Relaxed structures: VS2

Sheets with different numbers of (0001) layers were taken from layered VS2, stacked as in the bulk. Each sheet stands free in vacuum, and its atoms and in-plane lattice relaxed.

A sheet of VS2 (P-3m1), 1 layer, relaxed in PBE+D3(BJ) (VASP):
3
Lattice="3.1375 0 0 -1.5687 2.7171 0 0 0 15.9328" pbc="T T F"
S 0 1.811 6.489
V 0 0 7.966
S 1.569 0.906 9.444

A sheet of VS2 (P-3m1), 2 layers, relaxed in PBE+D3(BJ) (VASP):
6
Lattice="3.1335 0 0 -1.5668 2.7137 0 0 0 21.5387" pbc="T T F"
S 0 1.809 6.468
V 0 0 7.957
S 1.567 0.905 9.419
S 0 1.809 12.12
V 0 0 13.582
S 1.567 0.905 15.071

A sheet of VS2 (P-3m1), 3 layers, relaxed in PBE+D3(BJ) (VASP):
9
Lattice="3.1349 0 0 -1.5675 2.7149 0 0 0 27.1447" pbc="T T F"
S 0 1.81 6.465
V 0 0 7.954
S 1.567 0.905 9.414
S 0 1.81 12.103
V 0 0 13.572
S 1.567 0.905 15.042
S 0 1.81 17.731
V 0 0 19.191
S 1.567 0.905 20.68

A sheet of VS2 (P-3m1), 5 layers, relaxed in PBE+D3(BJ) (VASP):
15
Lattice="3.1367 0 0 -1.5683 2.7165 0 0 0 38.3565" pbc="T T F"
S 0 1.811 6.458
V 0 0 7.946
S 1.568 0.905 9.405
S 0 1.811 12.097
V 0 0 13.567
S 1.568 0.905 15.033
S 0 1.811 17.71
V 0 0 19.178
S 1.568 0.905 20.646
S 0 1.811 23.323
V 0 0 24.79
S 1.568 0.905 26.26
S 0 1.811 28.951
V 0 0 30.41
S 1.568 0.905 31.898
